Relaxed structures: KNaPb2Br6

In KNaPb2Br6, a fraction x of the Pb atoms was replaced by Sn. Every composition used one cell of 10 atoms with 2 of these sites, and the atoms and the lattice relaxed.

KNaSnPbBr6 (R3), relaxed in PBEsol:
{"group": "R3", "cell": {"a": 7.733, "c": 20.128}, "sites": [["Br", "9b", 0.0286, 0.3536, 0.7794], ["Br", "9b", 0.0711, 0.7077, 0.2794], ["K", "3a", 0, 0, 0.9975], ["Na", "3a", 0, 0, 0.5079], ["Pb", "3a", 0, 0, 0.2019], ["Sn", "3a", 0, 0, 0.7069]]}

KNaSn2Br6 (R3), relaxed in PBEsol:
{"group": "R3", "cell": {"a": 7.695, "c": 20.061}, "sites": [["Br", "9b", 0.0118, 0.3102, 0.8861], ["Br", "9b", 0.0241, 0.6165, 0.0536], ["K", "3a", 0, 0, 0.0049], ["Na", "3a", 0, 0, 0.4917], ["Sn", "3a", 0, 0, 0.2938], ["Sn", "3a", 0, 0, 0.7997]]}
